Relaxed structures: MgTe

A uniaxial stress strained MgTe along [11-20]. Positive strain is tensile. The atoms and the rest of the lattice relaxed, so that the only stress is the imposed one.

MgTe (P63mc), -1% uniaxial strain along [11-20], relaxed in r2SCAN (our DFT code):
{"group": "Cmc2_1", "cell": {"a": 4.531, "b": 7.962, "c": 7.473}, "sites": [["Mg", "4a", 0, 0.3331, 0.5026], ["Te", "4a", 0, 0.3355, 0.1274]]}

MgTe (P63mc), -1% uniaxial strain along [11-20], relaxed in PBEsol (our DFT code):
{"group": "Cmc2_1", "cell": {"a": 4.516, "b": 7.936, "c": 7.43}, "sites": [["Mg", "4a", 0, 0.333, 0.5029], ["Te", "4a", 0, 0.3357, 0.1271]]}

MgTe (P63mc), -1% uniaxial strain along [11-20], relaxed in LDA (VASP):
{"group": "Cmc2_1", "cell": {"a": 4.474, "b": 7.863, "c": 7.372}, "sites": [["Mg", "4a", 0, 0.333, 0.5027], ["Te", "4a", 0, 0.3357, 0.1273]]}

MgTe (P63mc), -1% uniaxial strain along [11-20], relaxed in LAK (VASP):
{"group": "Cmc2_1", "cell": {"a": 4.563, "b": 8.017, "c": 7.555}, "sites": [["Mg", "4a", 0, 0.3331, 0.5021], ["Te", "4a", 0, 0.3354, 0.1279]]}

MgTe (P63mc), -1% uniaxial strain along [11-20], relaxed in HSE06 (VASP):
{"group": "Cmc2_1", "cell": {"a": 4.527, "b": 7.955, "c": 7.456}, "sites": [["Mg", "4a", 0, 0.3332, 0.5028], ["Te", "4a", 0, 0.3354, 0.1272]]}

MgTe (P63mc), -1% uniaxial strain along [11-20], relaxed in BLYP (SIESTA):
{"group": "Cmc2_1", "cell": {"a": 4.638, "b": 8.143, "c": 7.655}, "sites": [["Mg", "4a", 0, 0.3332, 0.5025], ["Te", "4a", 0, 0.3351, 0.1275]]}

MgTe (P63mc), -2% uniaxial strain along [11-20], relaxed in r2SCAN (our DFT code):
{"group": "Cmc2_1", "cell": {"a": 4.485, "b": 7.995, "c": 7.489}, "sites": [["Mg", "4a", 0, 0.333, 0.5021], ["Te", "4a", 0, 0.3375, 0.1279]]}

MgTe (P63mc), -2% uniaxial strain along [11-20], relaxed in PBEsol (our DFT code):
{"group": "Cmc2_1", "cell": {"a": 4.47, "b": 7.97, "c": 7.447}, "sites": [["Mg", "4a", 0, 0.3326, 0.5023], ["Te", "4a", 0, 0.338, 0.1277]]}

MgTe (P63mc), -2% uniaxial strain along [11-20], relaxed in LDA (VASP):
{"group": "Cmc2_1", "cell": {"a": 4.429, "b": 7.898, "c": 7.389}, "sites": [["Mg", "4a", 0, 0.3327, 0.5022], ["Te", "4a", 0, 0.338, 0.1278]]}

MgTe (P63mc), -2% uniaxial strain along [11-20], relaxed in LAK (VASP):
{"group": "Cmc2_1", "cell": {"a": 4.516, "b": 8.049, "c": 7.57}, "sites": [["Mg", "4a", 0, 0.333, 0.5017], ["Te", "4a", 0, 0.3373, 0.1283]]}

MgTe (P63mc), -2% uniaxial strain along [11-20], relaxed in HSE06 (VASP):
{"group": "Cmc2_1", "cell": {"a": 4.482, "b": 7.987, "c": 7.472}, "sites": [["Mg", "4a", 0, 0.333, 0.5023], ["Te", "4a", 0, 0.3374, 0.1277]]}

MgTe (P63mc), -2% uniaxial strain along [11-20], relaxed in BLYP (SIESTA):
{"group": "Cmc2_1", "cell": {"a": 4.592, "b": 8.174, "c": 7.67}, "sites": [["Mg", "4a", 0, 0.3331, 0.5021], ["Te", "4a", 0, 0.3368, 0.1279]]}

MgTe (P63mc), -3% uniaxial strain along [11-20], relaxed in r2SCAN (our DFT code):
{"group": "Cmc2_1", "cell": {"a": 4.439, "b": 8.027, "c": 7.504}, "sites": [["Mg", "4a", 0, 0.3329, 0.5016], ["Te", "4a", 0, 0.3395, 0.1284]]}

MgTe (P63mc), -3% uniaxial strain along [11-20], relaxed in LDA (VASP):
{"group": "Cmc2_1", "cell": {"a": 4.384, "b": 7.932, "c": 7.406}, "sites": [["Mg", "4a", 0, 0.3325, 0.5016], ["Te", "4a", 0, 0.3402, 0.1284]]}

MgTe (P63mc), -3% uniaxial strain along [11-20], relaxed in LAK (VASP):
{"group": "Cmc2_1", "cell": {"a": 4.47, "b": 8.081, "c": 7.584}, "sites": [["Mg", "4a", 0, 0.333, 0.5012], ["Te", "4a", 0, 0.3392, 0.1288]]}

MgTe (P63mc), -3% uniaxial strain along [11-20], relaxed in BLYP (SIESTA):
{"group": "Cmc2_1", "cell": {"a": 4.545, "b": 8.205, "c": 7.684}, "sites": [["Mg", "4a", 0, 0.3331, 0.5017], ["Te", "4a", 0, 0.3385, 0.1283]]}

MgTe (P63mc), -3% uniaxial strain along [11-20], other dimensions held, relaxed in r2SCAN (our DFT code):
{"group": "Cmc2_1", "cell": {"a": 4.439, "b": 7.927, "c": 7.456}, "sites": [["Mg", "4a", 0, 0.3328, 0.5015], ["Te", "4a", 0, 0.3381, 0.1285]]}

MgTe (P63mc), -3% uniaxial strain along [11-20], other dimensions held, relaxed in PBEsol (our DFT code):
{"group": "Cmc2_1", "cell": {"a": 4.424, "b": 7.9, "c": 7.411}, "sites": [["Mg", "4a", 0, 0.3324, 0.5018], ["Te", "4a", 0, 0.3386, 0.1282]]}

MgTe (P63mc), -3% uniaxial strain along [11-20], other dimensions held, relaxed in LDA (VASP):
{"group": "Cmc2_1", "cell": {"a": 4.384, "b": 7.827, "c": 7.354}, "sites": [["Mg", "4a", 0, 0.3323, 0.5016], ["Te", "4a", 0, 0.3387, 0.1284]]}

MgTe (P63mc), -3% uniaxial strain along [11-20], other dimensions held, relaxed in LAK (VASP):
{"group": "Cmc2_1", "cell": {"a": 4.47, "b": 7.982, "c": 7.541}, "sites": [["Mg", "4a", 0, 0.3328, 0.5011], ["Te", "4a", 0, 0.3379, 0.1289]]}

MgTe (P63mc), -3% uniaxial strain along [11-20], other dimensions held, relaxed in HSE06 (VASP):
{"group": "Cmc2_1", "cell": {"a": 4.436, "b": 7.921, "c": 7.439}, "sites": [["Mg", "4a", 0, 0.3328, 0.5017], ["Te", "4a", 0, 0.3381, 0.1283]]}

MgTe (P63mc), -3% uniaxial strain along [11-20], other dimensions held, relaxed in BLYP (SIESTA):
{"group": "Cmc2_1", "cell": {"a": 4.545, "b": 8.115, "c": 7.639}, "sites": [["Mg", "4a", 0, 0.3329, 0.5017], ["Te", "4a", 0, 0.3376, 0.1283]]}
